Relaxed structures: Al4P2AsSb

Films of Al4P2AsSb with (11-20) faces were cut to different thicknesses. Each has the bulk's composition, and bare surfaces. Indices refer to the conventional cell of the ordered crystal (R3m). The in-plane lattice was held at the bulk's, and all atoms relaxed.

The (11-20) surface of Al4P2AsSb (R3m), 4.0 Å film, relaxed in PBEsol:
16
Lattice="13.3785 0 0 -1.2072 6.8553 0 0 0 15.0094" pbc="T T F"
Sb 9.022 0.185 5.971
As 1.725 3.652 6.281
P 5.312 1.988 6.446
P 11.51 5.297 6.448
Al 6.688 0.273 7.241
Al 3.14 1.952 7.287
Al -0.484 3.619 7.296
Al 9.333 5.314 7.29
Al 0.12 0.191 7.714
Al 9.937 1.887 7.72
Al 2.536 5.38 7.722
Al 6.084 3.701 7.769
P 12.113 1.869 8.561
P 4.708 5.415 8.563
As 2.329 0.224 8.729
Sb 8.419 3.613 9.038

The (11-20) surface of Al4P2AsSb (R3m), 6.0 Å film, relaxed in PBEsol:
24
Lattice="13.3785 0 0 -1.2072 6.8553 0 0 0 17.0188" pbc="T T F"
Sb 9.119 0.52 6.026
As 1.831 3.879 6.294
P 5.371 2.112 6.405
P 11.672 5.554 6.412
Al 9.385 5.348 6.788
Al 6.631 0.209 6.936
Al 3.116 1.919 6.925
Al -0.492 3.637 6.974
As 2.337 0.231 8.509
Al 9.811 1.39 8.509
P 12.16 1.948 8.509
Al 5.77 3.184 8.509
Sb 8.404 3.63 8.509
Al 2.359 4.922 8.509
P 4.73 5.396 8.509
Al 12.072 6.638 8.509
Al -0.492 3.637 10.045
Al 6.631 0.209 10.083
Al 3.116 1.919 10.094
Al 9.385 5.348 10.231
P 5.371 2.112 10.614
P 11.672 5.554 10.607
As 1.831 3.879 10.725
Sb 9.119 0.52 10.993

The (11-20) surface of Al4P2AsSb (R3m), 8.0 Å film, relaxed in PBEsol:
32
Lattice="13.3785 0 0 -1.2072 6.8553 0 0 0 19.0283" pbc="T T F"
Sb 9.096 0.483 5.852
As 1.837 3.869 6.256
P 5.371 2.115 6.483
P 11.678 5.563 6.466
Al 9.384 5.443 6.884
Al 6.71 0.274 7.059
Al 3.125 1.98 7.086
Al -0.433 3.695 7.107
Al 9.853 1.525 8.196
Al 2.399 5.016 8.357
P 12.171 2.001 8.539
Al 5.828 3.287 8.471
P 4.743 5.453 8.54
Al 12.088 6.715 8.478
As 2.357 0.283 8.63
Sb 8.457 3.713 8.599
Sb 9.06 0.286 10.429
As 1.754 3.711 10.399
P 5.347 2.026 10.488
P 11.567 5.429 10.489
Al 12.691 3.287 10.55
Al 5.225 6.714 10.558
Al 3.003 1.589 10.672
Al 9.25 4.952 10.832
Al 0.17 0.267 11.921
Al 2.522 5.408 11.942
Al 6.106 3.702 11.969
Al 9.988 2.015 12.145
P 4.767 5.542 12.545
P 12.282 2.136 12.563
As 2.44 0.441 12.772
Sb 8.492 3.91 13.176

The (11-20) surface of Al4P2AsSb (R3m), 10.0 Å film, relaxed in PBEsol:
40
Lattice="13.3785 0 0 -1.2072 6.8553 0 0 0 21.0377" pbc="T T F"
Sb 9.103 0.56 5.887
As 1.854 3.909 6.314
P 5.391 2.135 6.495
P 11.716 5.601 6.474
Al 9.411 5.482 6.771
Al 6.714 0.287 7.069
Al 3.146 1.996 7.051
Al -0.426 3.72 7.118
Al 9.854 1.551 8.268
Sb 8.442 3.737 8.401
Al 2.399 5.021 8.446
Al 5.833 3.292 8.504
Al 12.109 6.732 8.51
As 2.361 0.289 8.551
P 12.182 2.012 8.551
P 4.748 5.454 8.556
Sb 9.078 0.368 10.519
Al 3.004 1.624 10.519
P 5.349 2.062 10.519
Al 12.699 3.312 10.519
As 1.779 3.779 10.519
Al 9.299 5.03 10.519
P 11.625 5.486 10.519
Al 5.236 6.746 10.519
As 2.361 0.289 12.487
P 12.182 2.012 12.486
Al 5.833 3.292 12.533
P 4.748 5.454 12.482
Al 12.109 6.732 12.528
Sb 8.442 3.737 12.636
Al 2.399 5.021 12.592
Al 9.854 1.551 12.77
Al -0.426 3.72 13.92
Al 6.714 0.287 13.969
Al 3.146 1.996 13.987
Al 9.411 5.482 14.267
P 5.391 2.135 14.543
P 11.716 5.601 14.563
As 1.854 3.909 14.724
Sb 9.103 0.56 15.151
